Crystal record: CaNi4PbSi2 (P-6m2)

The starting structure is that of CaNi2Si (P6_3/mmc), with half of the Ca replaced by Pb in one ordered arrangement.

How was it computed?
Quantum ESPRESSO relaxed the cell in PBEsol, with GBRV 1.5 ultrasoft PBEsol pseudopotentials, cutoffs of 45 Ry for the orbitals and 360 Ry for the density, and Gaussian smearing of 0.1 eV. A copy was also relaxed with the machine-learned potential SevenNet-0.

Computing times, on virtual CPUs of a shared server
Method | k-points | One run
PBEsol (Quantum ESPRESSO) | 10×10×4 | 2.2 min on 6 CPUs
r2SCAN (VASP) | 10×10×4 | not given
SevenNet-0 | n/a | under 1 s on 1 CPU
One run is the wall time to compute the 8-atom cell from scratch, at fixed geometry with those k-points, plus any analysis of its bands, orbitals and charges, which differs between methods.

The density of states is a broadened average over interpolated bands, and can be 20% or more from the value at the Fermi level itself. The properties listed below are for a state with no moment on Ni.

What does the calculation predict?
Method | Formation energy (eV/atom) | Volume per atom (Å³) | Bulk modulus (GPa) | Density of states at E_F (states/eV per atom)
PBEsol | −0.371 | 15.47 | n/a | 0.66
SevenNet-0 | −0.374 | 16.38 | 78 | n/a

It has no band gap in PBEsol.

What is known of its stability?
At 0 K, SevenNet-0 finds no imaginary vibration in a supercell of 32 atoms.

Where are the atoms?
The crystal is hexagonal (P-6m2). Its primitive cell in POSCAR format:
CaNi4PbSi2
1.0
3.8959 0 0
-1.9479 3.3739 0
0 0 9.4134
Si Ca Ni Pb
2 1 4 1
Direct
0 0 0.2357
0 0 0.7643
0.3333 0.6667 0
0.6667 0.3333 0.2159
0.3333 0.6667 0.3314
0.3333 0.6667 0.6686
0.6667 0.3333 0.7841
0.6667 0.3333 0.5